Orthorhombic Au2PbPBi from first principles

This crystal was built from Au2PbPSb (Amm2; itself made from Au2PbP2 by substitution) by replacing Sb by Bi.

Method
PBE: plane-wave DFT (Quantum ESPRESSO), gave the structure

Computing times, on virtual CPUs of a shared server
Method | k-points | One run
PBE (Quantum ESPRESSO) | 3×9×9 | 6.6 min on 8 CPUs
r2SCAN (VASP) | 3×9×9 | not given
One run is the wall time to compute the 10-atom cell from scratch, at fixed geometry with those k-points, plus any analysis of its bands, orbitals and charges, which differs between methods.

A machine-learned potential finds that this structure, once disturbed, distorts and gains at least 59 meV per atom. The density of states is a broadened average over interpolated bands, and can be 20% or more from the value at the Fermi level itself. The formation energy's elemental references include orthorhombic P.

Structure
The crystal is orthorhombic (Amm2). Its primitive cell in POSCAR format:
Au2PbPBi
1.0
-12.2995 0 0
0 -1.8782 6.2459
0 1.8782 6.2459
P Bi Au Pb
2 2 4 2
Direct
0.6863 0.2017 0.2017
0.3137 0.2017 0.2017
0.212 0.8108 0.8108
0.788 0.8108 0.8108
0.2979 0.0144 0.0144
0.5 0.2292 0.2292
0.7021 0.0144 0.0144
0 0.7382 0.7382
0.5 0.4649 0.4649
0 0.5137 0.5137

Properties
Method | Formation energy (eV/atom) | Volume per atom (Å³) | Density of states at E_F (states/eV per atom)
PBE | 0.118 | 28.86 | 0.43

It has no band gap in PBE. Local-orbital PBEsol in the program SIESTA disagrees on the formation energy, giving 0.315 eV/atom. The machine-learned potential SevenNet-0 has no result, as it relaxes the crystal to another structure.

Stability
In PBE it is unstable against its elements.